Relaxed structures: CsRbZrF6

The Rb and Cs atoms of CsRbZrF6 were arranged in different patterns on the sites that they share. All patterns used one cell of 18 atoms with 4 of these sites, and the atoms and the lattice relaxed.

CsRbZrF6 (P-3m1), P-3m1 order with 100% unlike pairs, relaxed in PBE (CP2K):
{"group": "P-3m1", "cell": {"a": 6.4, "c": 10.115}, "sites": [["Cs", "2d", "1/3", "2/3", 0.8464], ["F", "6i", 0.1525, 0.3051, 0.1111], ["F", "6i", 0.1533, 0.3067, 0.6094], ["Rb", "2d", "1/3", "2/3", 0.3465], ["Zr", "1a", 0, 0, 0], ["Zr", "1b", 0, 0, 0.5]]}

CsRbZrF6 (P-3m1), P-3m1 order with 0% unlike pairs, relaxed in PBEsol (GPAW):
{"group": "P-3m1", "cell": {"a": 6.217, "c": 9.799}, "sites": [["Cs", "2d", "1/3", "2/3", 0.5992], ["F", "6i", 0.155, 0.31, 0.3533], ["F", "6i", 0.1567, 0.3133, 0.8717], ["Rb", "2d", "1/3", "2/3", 0.0958], ["Zr", "2c", 0, 0, 0.2389]]}

CsRbZrF6 (P-3m1), P-3m1 order with 0% unlike pairs, relaxed in PBE (CP2K):
{"group": "P-3m1", "cell": {"a": 6.388, "c": 10.109}, "sites": [["Cs", "2d", "1/3", "2/3", 0.5993], ["F", "6i", 0.1524, 0.3047, 0.3509], ["F", "6i", 0.1541, 0.3082, 0.8699], ["Rb", "2d", "1/3", "2/3", 0.0931], ["Zr", "2c", 0, 0, 0.2388]]}
